Relaxed structures: SnGeS2

In SnGeS2, every Ge atom was replaced by Cd or Pb. Each began in the structure of SnGeS2, and the atoms and the lattice relaxed within its symmetry.

SnGeS2 (Pm), relaxed in r2SCAN+rVV10:
{"group": "Pm", "cell": {"a": 4.638, "b": 3.767, "c": 5.678, "beta": 110.29}, "sites": [["Ge", "1b", 0.5374, 0.5, 0.3516], ["S", "1a", 0.8909, 0, 0.5057], ["S", "1b", 0.6015, 0.5, 0.9388], ["Sn", "1a", 0.004, 0, 0.0019]]}

SnGeS2 (Pm), relaxed in rVV10:
{"group": "Pm", "cell": {"a": 4.609, "b": 3.846, "c": 5.83, "beta": 107.6}, "sites": [["Ge", "1b", 0.5412, 0.5, 0.3686], ["S", "1a", 0.9002, 0, 0.5033], ["S", "1b", 0.5923, 0.5, 0.9429], ["Sn", "1a", 0.0001, 0, 0.9833]]}

SnCdS2 (Pmmm), relaxed in r2SCAN+rVV10:
{"group": "Pmmm", "cell": {"a": 3.951, "b": 3.965, "c": 5.593}, "sites": [["Cd", "1d", 0.5, 0, 0.5], ["S", "1b", 0.5, 0, 0], ["S", "1g", 0, 0.5, 0.5], ["Sn", "1e", 0, 0.5, 0]]}

SnCdS2 (started in Pmmm), relaxed in rVV10:
{"group": "P4/mmm", "cell": {"a": 4.037, "c": 5.702}, "sites": [["Cd", "1c", 0.5, 0.5, 0], ["S", "1a", 0, 0, 0], ["S", "1d", 0.5, 0.5, 0.5], ["Sn", "1b", 0, 0, 0.5]]}

SnPbS2 (Pm), relaxed in rVV10 (doubtful: the cells may differ in a second way, such as a distortion that only some of them made, so their differences needn't come from the stated change):
{"group": "Pm", "cell": {"a": 4.277, "b": 4.188, "c": 6.052, "beta": 102.91}, "sites": [["Pb", "1b", 0.455, 0.5, 0.4352], ["S", "1a", 0.9437, 0, 0.4992], ["S", "1b", 0.6064, 0.5, 0.9202], ["Sn", "1a", 0.0287, 0, 0.9435]]}

SnCdS2 (Pm), held on the lattice of SnGeS2, relaxed in rVV10 (doubtful: two programs disagree under rVV10):
{"group": "Pm", "cell": {"a": 4.607, "b": 3.847, "c": 5.835, "beta": 107.66}, "sites": [["Cd", "1b", 0.5575, 0.5, 0.3812], ["S", "1a", 0.9282, 0, 0.5237], ["S", "1b", 0.5677, 0.5, 0.912], ["Sn", "1a", 0.9805, 0, 0.9812]]}
